Monoclinic Ti2NbGeSi5 from first principles

This crystal was derived from Ti2MoGeSi5 (C2; itself made from Ti2MoSi6 by substitution) by replacing Mo by Nb.

Method
The geometry is from r2SCAN (500 eV cutoff) under symmetry constraints. Values from the hybrid HSE06 and PBEsol follow a separate relaxation.

Computing times, on virtual CPUs of a shared AMD EPYC server
Method | k-points | One run
r2SCAN | 8×8×5 | 86 s on 1 CPU
PBEsol | 8×8×5 | 62 s on 1 CPU
r2SCAN+SOC | 8×8×5 | 1.8 min on 2 CPUs
HSE06 | 8×8×5 | 69 s on 6 CPUs
One run is the wall time to compute the 9-atom cell from scratch, at fixed geometry with those k-points, plus any analysis of its bands, orbitals and charges, which differs between methods.

The resistivity is only the part that phonons cause in a perfect, ordered crystal, by the Boltzmann equation with harmonic phonons and no thermal expansion. In tests, half of 74 compounds measured 1.1 to 2 times r2SCAN's value, or 1.2 to 2.1 times PBEsol's, in part from their defects. A quarter measured more, carbides often several times as much, and a few about a third less than was computed. The mean over directions is the inverse of the mean conductivity, and is near a polycrystal's value. HSE06 tends to make a metal's bands too wide and its moments too large, so a GGA is often nearer to measurement.

Structure
The crystal is monoclinic (C2). Its primitive cell in POSCAR format:
Ti2NbGeSi5
1.0
2.3888 -4.1284 0
2.3888 4.1284 0
0.0001 0 6.6015
Si Ti Ge Nb
5 2 1 1
Direct
0.1629 0.8371 0
0.1631 0.3195 0.6602
0.6805 0.8369 0.3398
0.8444 0.6833 0.6654
0.3167 0.1556 0.3346
0.498 0.9984 0.6653
0.0016 0.502 0.3347
0.8339 0.1661 0
0.499 0.501 0

Properties
Property | r2SCAN | HSE06 | PBEsol
Formation energy (eV/atom) | −0.495 | −0.558 | −0.631
Volume per atom (Å³) | 14.47 | 14.34 | 14.27
Resistivity from phonons at 300 K (mean over directions), in μΩ cm | 14.2 | n/a | 13.8
Bulk modulus (GPa) | n/a | n/a | 161

It has no band gap in r2SCAN. It has none in HSE06 either.

Stability
At 0 K, r2SCAN finds no imaginary vibration in a supercell of 162 atoms.